Relaxed structures: InGa7Sb8

One point defect at a time was put into InGa7Sb8: In-on-Ga antisite (site 3 of 5); Sb vacancy (site 4 of 6); Li interstitial. The perfect cell has 32 atoms. Its lattice was held, and the atoms relaxed.

InGa7Sb8 (Pmm2), relaxed in PBEsol:
{"group": "Pmm2", "cell": {"a": 4.361, "b": 8.739, "c": 12.302}, "sites": [["Ga", "1c", 0.5, 0, 0], ["Ga", "1d", 0.5, 0.5, 0.0002], ["Ga", "1d", 0.5, 0.5, 0.5005], ["Ga", "2g", 0, 0.2532, 0.7541], ["Ga", "2g", 0, 0.2545, 0.2461], ["In", "1c", 0.5, 0, 0.5002], ["Sb", "1a", 0, 0, 0.3614], ["Sb", "1a", 0, 0, 0.8752], ["Sb", "1b", 0, 0.5, 0.3753], ["Sb", "1b", 0, 0.5, 0.8786], ["Sb", "2h", 0.5, 0.2517, 0.1228], ["Sb", "2h", 0.5, 0.2597, 0.6312]]}

A neutral In-on-Ga antisite (site 3 of 5) in InGa7Sb8 (Pmm2), 32-atom cell, relaxed in PBEsol:
32
Lattice="8.7222 0 0 0 -8.7391 0 -4.3611 0 -12.3024" pbc="T T T"
Ga 4.361 -4.37 -12.297
Ga 4.361 0 -12.249
Sb -2.175 -4.37 -10.811
Sb 2.175 -4.37 -10.811
Sb -2.141 0 -10.791
Sb 2.141 0 -10.791
Ga -2.152 -6.54 -9.303
Ga 2.152 -6.54 -9.303
Ga -2.152 -2.199 -9.303
Ga 2.152 -2.199 -9.303
Sb 4.361 -6.556 -7.857
Sb 4.361 -2.183 -7.857
Sb 0 -6.467 -7.758
Sb 0 -2.273 -7.758
Ga 0 -4.37 -6.152
In 4.361 -4.37 -6.153
In 0 0 -6.155
In 4.361 0 -6.153
Sb 2.09 -4.37 -4.536
Sb 6.632 -4.37 -4.536
Sb 2.178 0 -4.447
Sb 6.544 0 -4.447
Ga 2.157 -6.534 -3.002
Ga 6.565 -6.534 -3.002
Ga 2.157 -2.205 -3.002
Ga 6.565 -2.205 -3.002
Sb 0 -6.563 -1.468
Sb 4.361 -6.53 -1.529
Sb 0 -2.176 -1.468
Sb 4.361 -2.209 -1.529
Ga 4.361 0 -0.055
Ga 4.361 -4.37 -0.008

A neutral Sb vacancy (site 4 of 6) in InGa7Sb8 (Pmm2), 32-atom cell, relaxed in PBEsol:
{"group": "Amm2", "cell": {"a": 8.739, "b": 8.722, "c": 24.605}, "sites": [["Ga", "4c", 0.2516, 0, 0.8726], ["Ga", "4c", 0.2567, 0, 0.6291], ["Ga", "4c", 0.26, 0, 0.3776], ["Ga", "4c", 0.3, 0, 0.1079], ["Ga", "4d", 0, 0.2402, 0.2475], ["Ga", "4e", 0.5, 0.2102, 0.017], ["Ga", "4e", 0.5, 0.2494, 0.2481], ["In", "4d", 0, 0.2427, 0.9977], ["Sb", "2a", 0, 0, 0.0737], ["Sb", "2a", 0, 0, 0.3165], ["Sb", "2a", 0, 0, 0.5694], ["Sb", "2a", 0, 0, 0.809], ["Sb", "2b", 0.5, 0, 0.3111], ["Sb", "2b", 0.5, 0, 0.5626], ["Sb", "2b", 0.5, 0, 0.8092], ["Sb", "8f", 0.2546, 0.2359, 0.1843], ["Sb", "8f", 0.2736, 0.2433, 0.9384]]}

A neutral Li interstitial in InGa7Sb8 (Pmm2), 32-atom cell, relaxed in PBEsol:
33
Lattice="8.7222 0 0 0 -8.7391 0 -4.3611 0 -12.3024" pbc="T T T"
Ga -4.308 -4.403 -12.28
Ga 0.05 -4.403 -12.28
Sb -2.129 -4.403 -10.797
Sb 2.232 -4.403 -10.783
Sb 2.232 -0.033 -10.832
Sb -2.129 -0.033 -10.727
Ga 2.232 -6.629 -9.302
Ga -2.129 -6.547 -9.269
Ga -2.129 -2.258 -9.269
Ga 2.232 -2.176 -9.302
Sb 0.045 -6.511 -7.742
Sb 4.418 -6.511 -7.742
Li 2.232 -4.403 -7.701
Sb 0.045 -2.294 -7.742
Sb 4.418 -2.294 -7.742
Ga -0.009 -4.403 -6.09
Ga 4.472 -4.403 -6.09
In 0.074 -0.033 -6.108
In 4.389 -0.033 -6.108
Sb 2.232 -4.403 -4.596
Sb 6.593 -4.403 -4.521
Sb 2.232 -0.033 -4.392
Sb 6.593 -0.033 -4.437
Ga 6.593 -6.581 -2.98
Ga 2.232 -6.54 -2.997
Ga 2.232 -2.266 -2.997
Ga 6.593 -2.224 -2.98
Sb 0.055 -6.568 -1.485
Sb 4.408 -6.568 -1.485
Sb 0.055 -2.237 -1.485
Sb 4.408 -2.237 -1.485
Ga 0.094 -0.033 0.001
Ga 4.369 -0.033 0.001
